Relaxed structures: Co2NiSi6

In Co2NiSi6, every Ni atom was replaced by Ru or Pt. Each began in the structure of Co2NiSi6, and the atoms and the lattice relaxed within its symmetry.

Co2RuSi6 (P-3m1), unstable to distortion according to a learned potential, relaxed in LDA (VASP):
{"group": "P-3m1", "cell": {"a": 3.757, "c": 9.605}, "sites": [["Co", "2d", "1/3", "2/3", 0.6579], ["Ru", "1a", 0, 0, 0], ["Si", "2c", 0, 0, 0.2613], ["Si", "2d", "1/3", "2/3", 0.4202], ["Si", "2d", "1/3", "2/3", 0.8896]]}

Co2PtSi6 (P-3m1), relaxed in LDA (VASP):
{"group": "P-3m1", "cell": {"a": 3.78, "c": 9.743}, "sites": [["Co", "2d", "1/3", "2/3", 0.6597], ["Pt", "1a", 0, 0, 0], ["Si", "2c", 0, 0, 0.268], ["Si", "2d", "1/3", "2/3", 0.424], ["Si", "2d", "1/3", "2/3", 0.8884]]}

Co2PtSi6 (P-3m1), held on the lattice of Co2NiSi6, relaxed in LDA (VASP):
{"group": "P-3m1", "cell": {"a": 3.754, "c": 9.145}, "sites": [["Co", "2d", "1/3", "2/3", 0.6594], ["Pt", "1a", 0, 0, 0], ["Si", "2c", 0, 0, 0.2713], ["Si", "2d", "1/3", "2/3", 0.4165], ["Si", "2d", "1/3", "2/3", 0.8954]]}
